Relaxed structures: Ta2O5

Films of Ta2O5 with (001) faces were cut to different thicknesses. Each has the bulk's composition, and bare surfaces. The in-plane lattice was held at the bulk's, and all atoms relaxed.

Ta2O5 (C2/m), relaxed in LDA (VASP):
{"group": "C2/m", "cell": {"a": 7.086, "b": 7.557, "c": 3.783, "beta": 114.29}, "sites": [["O", "2c", 0, 0, 0.5], ["O", "4f", 0.25, 0.25, 0.5], ["O", "4i", 0.1183, 0.5, 0.8438], ["Ta", "4i", 0.2156, 0.5, 0.4026]]}

The (001) surface of Ta2O5 (C2/m), 3.4 Å film, relaxed in LDA (VASP):
7
Lattice="5.1796 0.0004 0 -0.3333 5.1689 0 0 0 15.3708" pbc="T T F"
O 0.618 0.487 6.453
O 3.207 0.487 7.685
Ta 1.652 1.59 7.685
O 0.452 3.072 7.685
O 3.041 3.071 7.685
Ta 4.43 4.554 7.685
O 0.618 0.487 8.917

The (001) surface of Ta2O5 (C2/m), 6.9 Å film, relaxed in LDA (VASP):
14
Lattice="5.1796 0.0004 0 -0.3333 5.1689 0 0 0 18.8192" pbc="T T F"
O 0.968 1.227 6.855
O 3.756 3.468 6.854
O 3.561 0.864 7.314
O 1.163 3.831 7.315
Ta 2.362 2.347 7.526
Ta 4.785 4.932 7.526
O 2.362 2.348 9.409
O 4.784 4.931 9.41
Ta 2.361 2.347 11.294
Ta 4.784 4.931 11.294
O 3.559 0.863 11.504
O 1.162 3.83 11.506
O 0.966 1.225 11.964
O 3.756 3.467 11.966

The (001) surface of Ta2O5 (C2/m), 10.3 Å film, relaxed in LDA (VASP):
21
Lattice="5.1796 0.0004 0 -0.3333 5.1689 0 0 0 22.2676" pbc="T T F"
O 0.561 0.409 6.56
O 2.873 2.878 7.272
Ta 4.317 4.415 7.547
O 3.044 0.218 7.871
Ta 1.673 1.596 7.884
O 0.208 2.873 7.863
O 0.329 0.156 8.99
O 1.859 1.808 9.872
Ta 0.536 0.431 10.893
O 4.285 1.676 11.106
O 4.053 4.256 11.134
O 1.463 4.19 11.162
Ta 2.797 2.842 11.374
O 1.507 1.434 12.395
O 3.057 3.067 13.278
O 3.171 0.353 14.397
Ta 1.707 1.632 14.383
O 0.338 3.013 14.405
Ta 3.91 3.982 14.721
O 0.506 0.353 14.996
O 2.82 2.819 15.707

The (001) surface of Ta2O5 (C2/m), 13.8 Å film, relaxed in LDA (VASP):
28
Lattice="5.1796 0.0004 0 -0.3333 5.1689 0 0 0 25.716" pbc="T T F"
O 0.499 0.361 6.637
O 2.814 2.829 7.27
Ta 4.25 4.361 7.59
O 2.968 0.158 7.889
Ta 1.636 1.573 7.932
O 0.139 2.812 7.889
O 0.2 0.042 9.1
O 1.85 1.801 9.873
Ta 0.483 0.343 10.962
O 4.293 1.724 10.998
O 1.617 4.234 10.997
Ta 2.778 2.791 11.408
O 4.136 4.239 11.586
O 1.524 1.454 12.306
O 2.904 2.925 13.41
O 0.292 0.139 14.129
Ta 1.65 1.587 14.308
O 2.812 0.145 14.718
O 0.135 2.654 14.719
Ta 3.945 4.036 14.754
O 2.579 2.578 15.843
O 4.227 4.338 16.616
O 4.29 1.568 17.827
Ta 2.792 2.806 17.784
O 1.459 4.22 17.827
Ta 0.178 0.018 18.126
O 1.614 1.549 18.445
O 3.928 4.019 19.079
